Ir6Zn5Ge (Cmmm)

The starting structure is a calculated one from the Alexandria database (agm006136254).

Method
Our DFT code relaxed the cell in r2SCAN, with our DFT code's soft PAW datasets, plane waves to 500 eV, Gaussian smearing of 0.1 eV. That geometry also served for the hybrid HSE06 (our DFT code). A copy was also relaxed with PBEsol (our DFT code) and the machine-learned potential PET-MAD-S 1.6.

Computing times, on virtual CPUs of a shared AMD EPYC server
Method | k-points | One run
r2SCAN (our DFT code) | 9×9×6 | 2.8 min on 1 CPU
r2SCAN (VASP) | 9×9×6 | not given
PBEsol (our DFT code) | 9×9×6 | 1.7 min on 1 CPU
r2SCAN+SOC (our DFT code) | 9×9×6 | 1.8 min on 6 CPUs
HSE06 (our DFT code) | 9×9×6 | 65 s on 16 CPUs
HSEsol (our DFT code) | 9×9×6 | 66 s on 16 CPUs
PET-MAD-S 1.6 | n/a | under 1 s on 1 CPU
One run is the wall time to compute the 12-atom cell from scratch, at fixed geometry with those k-points, plus any analysis of its bands, orbitals and charges, which differs between methods.

HSE06 tends to make a metal's bands too wide and its moments too large, so a GGA is often nearer to measurement. The density of states is a broadened average over interpolated bands, and can be 20% or more from the value at the Fermi level itself.

Structure
The crystal is orthorhombic (Cmmm). Its primitive cell in extended XYZ format, in Å:
12
Lattice="2.1248 -6.3767 0 2.1248 6.3767 0 0 0 6.0088" pbc="T T T"
Zn 2.125 0 0
Zn 2.125 -4.243 0
Zn 2.125 4.243 0
Zn 2.125 -4.175 3.004
Zn 2.125 4.175 3.004
Ge 2.125 0 3.004
Ir 0 0 1.546
Ir 0 0 4.462
Ir 2.125 -2.076 1.51
Ir 2.125 2.076 4.499
Ir 2.125 2.076 1.51
Ir 2.125 -2.076 4.499

Properties
Property | r2SCAN | HSE06 | PBEsol | PET-MAD-S 1.6
Formation energy (eV/atom) | −0.247 | n/a | −0.192 | −0.226
Volume per atom (Å³) | 13.57 | n/a | 13.43 | 13.55
Bulk modulus (GPa) | n/a | n/a | 241 | 208
Density of states within 0.4 eV of E_F (states/eV per atom) | 0.42 | 0.25 | 0.50 | n/a
Shear modulus (GPa) | n/a | n/a | 99 | 84
Debye temperature from elasticity (K) | n/a | n/a | 348 | 322

It has no band gap in r2SCAN, and the states at the Fermi level are mainly Ir d. It has none in HSE06 or HSEsol either.

Stability
At 0 K, PBEsol finds no imaginary vibration at the zone centre.